Relaxed structures: InGaPAs

In InGaPAs, every In atom was replaced by Sb or Tl. Each began in the structure of InGaPAs, and the atoms and the lattice relaxed within its symmetry.

InGaPAs (R3m), relaxed in r2SCAN:
{"group": "R3m", "cell": {"a": 4.087, "c": 40.252}, "sites": [["As", "3a", 0, 0, 0.5605], ["As", "3a", 0, 0, 0.8137], ["Ga", "3a", 0, 0, 0.0003], ["Ga", "3a", 0, 0, 0.4999], ["In", "3a", 0, 0, 0.2526], ["In", "3a", 0, 0, 0.748], ["P", "3a", 0, 0, 0.0589], ["P", "3a", 0, 0, 0.316]]}

SbGaPAs (R3m), unstable to distortion according to a learned potential, relaxed in r2SCAN:
{"group": "R3m", "cell": {"a": 3.894, "c": 51.672}, "sites": [["As", "3a", 0, 0, 0.554], ["As", "3a", 0, 0, 0.8213], ["Ga", "3a", 0, 0, 0.0025], ["Ga", "3a", 0, 0, 0.5024], ["P", "3a", 0, 0, 0.0516], ["P", "3a", 0, 0, 0.3247], ["Sb", "3a", 0, 0, 0.249], ["Sb", "3a", 0, 0, 0.7444]]}

SbGaPAs (R3m), unstable to distortion according to a learned potential, relaxed in PBEsol:
{"group": "R3m", "cell": {"a": 3.883, "c": 48.87}, "sites": [["As", "3a", 0, 0, 0.181], ["As", "3a", 0, 0, 0.4451], ["Ga", "3a", 0, 0, 0.4981], ["Ga", "3a", 0, 0, 0.9984], ["P", "3a", 0, 0, 0.6778], ["P", "3a", 0, 0, 0.948], ["Sb", "3a", 0, 0, 0.2535], ["Sb", "3a", 0, 0, 0.7481]]}

SbGaPAs (R3m), unstable to distortion according to a learned potential, relaxed in HSE06:
{"group": "R3m", "cell": {"a": 3.892, "c": 52.413}, "sites": [["As", "3a", 0, 0, 0.554], ["As", "3a", 0, 0, 0.8214], ["Ga", "3a", 0, 0, 0.0026], ["Ga", "3a", 0, 0, 0.5023], ["P", "3a", 0, 0, 0.0519], ["P", "3a", 0, 0, 0.3252], ["Sb", "3a", 0, 0, 0.2485], ["Sb", "3a", 0, 0, 0.7441]]}

TlGaPAs (R3m), relaxed in r2SCAN:
{"group": "R3m", "cell": {"a": 4.13, "c": 40.794}, "sites": [["As", "3a", 0, 0, 0.5595], ["As", "3a", 0, 0, 0.8143], ["Ga", "3a", 0, 0, 0.0004], ["Ga", "3a", 0, 0, 0.4997], ["P", "3a", 0, 0, 0.058], ["P", "3a", 0, 0, 0.3168], ["Tl", "3a", 0, 0, 0.2531], ["Tl", "3a", 0, 0, 0.7482]]}

TlGaPAs (R3m), relaxed in PBEsol:
{"group": "R3m", "cell": {"a": 4.118, "c": 40.614}, "sites": [["As", "3a", 0, 0, 0.1858], ["As", "3a", 0, 0, 0.4404], ["Ga", "3a", 0, 0, 0.5004], ["Ga", "3a", 0, 0, 0.9998], ["P", "3a", 0, 0, 0.683], ["P", "3a", 0, 0, 0.9419], ["Tl", "3a", 0, 0, 0.2519], ["Tl", "3a", 0, 0, 0.7467]]}

TlGaPAs (R3m), relaxed in HSE06:
{"group": "R3m", "cell": {"a": 4.131, "c": 40.702}, "sites": [["As", "3a", 0, 0, 0.5599], ["As", "3a", 0, 0, 0.8141], ["Ga", "3a", 0, 0, 0.0003], ["Ga", "3a", 0, 0, 0.4997], ["P", "3a", 0, 0, 0.0583], ["P", "3a", 0, 0, 0.3166], ["Tl", "3a", 0, 0, 0.2529], ["Tl", "3a", 0, 0, 0.7481]]}

TlGaPAs (R3m), held on the lattice of InGaPAs, relaxed in r2SCAN:
{"group": "R3m", "cell": {"a": 4.088, "c": 40.239}, "sites": [["As", "3a", 0, 0, 0.5595], ["As", "3a", 0, 0, 0.8143], ["Ga", "3a", 0, 0, 0.0002], ["Ga", "3a", 0, 0, 0.4995], ["P", "3a", 0, 0, 0.0581], ["P", "3a", 0, 0, 0.317], ["Tl", "3a", 0, 0, 0.2531], ["Tl", "3a", 0, 0, 0.7483]]}

TlGaPAs (R3m), held on the lattice of InGaPAs, relaxed in PBEsol:
{"group": "R3m", "cell": {"a": 4.075, "c": 40.102}, "sites": [["As", "3a", 0, 0, 0.5596], ["As", "3a", 0, 0, 0.8142], ["Ga", "3a", 0, 0, 0.0001], ["Ga", "3a", 0, 0, 0.4994], ["P", "3a", 0, 0, 0.0581], ["P", "3a", 0, 0, 0.3171], ["Tl", "3a", 0, 0, 0.2534], ["Tl", "3a", 0, 0, 0.7482]]}

TlGaPAs (R3m), held on the lattice of InGaPAs, relaxed in HSE06:
{"group": "R3m", "cell": {"a": 4.092, "c": 40.258}, "sites": [["As", "3a", 0, 0, 0.5598], ["As", "3a", 0, 0, 0.8141], ["Ga", "3a", 0, 0, 0.0002], ["Ga", "3a", 0, 0, 0.4996], ["P", "3a", 0, 0, 0.0583], ["P", "3a", 0, 0, 0.3167], ["Tl", "3a", 0, 0, 0.253], ["Tl", "3a", 0, 0, 0.7482]]}
